Computed properties of Sc3PdCu2Zn3 (P-62m)

Sc3PdCu2Zn3 was modelled from Hf3AuCu2Zn3 (P-62m) by replacing Au by Pd, then replacing Hf by Sc.

Method
The geometry is from PBEsol (GPAW, 550 eV cutoff) under symmetry constraints. Single-point runs followed with r2SCAN (VASP). Values from the machine-learned potential SevenNet-0 follow a separate relaxation.

Computing times, on virtual CPUs of a shared Intel Xeon server
Method | k-points | One run
PBEsol (GPAW) | 5×5×10 | 5.3 min on 4 CPUs
r2SCAN (VASP) | 5×5×10 | not given
SevenNet-0 | n/a | under 1 s on 1 CPU
One run is the wall time to compute the 9-atom cell from scratch, at fixed geometry with those k-points, plus any analysis of its bands, orbitals and charges, which differs between methods.

The density of states is a broadened average over interpolated bands, and can be 20% or more from the value at the Fermi level itself.

Structure
{"space_group": "P-62m (No. 189)", "abc_angstrom": [7.061, 7.061, 3.347], "angles": [90, 90, 120], "sites": [["Cu", "2d", 0.3333, 0.6667, 0.5], ["Zn", "3g", 0, 0.2807, 0.5], ["Sc", "3f", 0, 0.6066, 0], ["Pd", "1a", 0, 0, 0]]}

Stability
At 0 K, SevenNet-0 finds it unstable, with imaginary vibration in a supercell of 36 atoms (down to 29i cm⁻¹).

Properties
Property | Method and value
Formation energy (eV/atom) | PBEsol gives −0.435, SevenNet-0 gives −0.466
Volume per atom (Å³) | PBEsol gives 16.06, SevenNet-0 gives 16.82
Bulk modulus (GPa) | SevenNet-0 gives 96
Density of states within 0.4 eV of E_F (states/eV per atom) | PBEsol gives 0.75, r2SCAN gives 0.69

It has no band gap in PBEsol.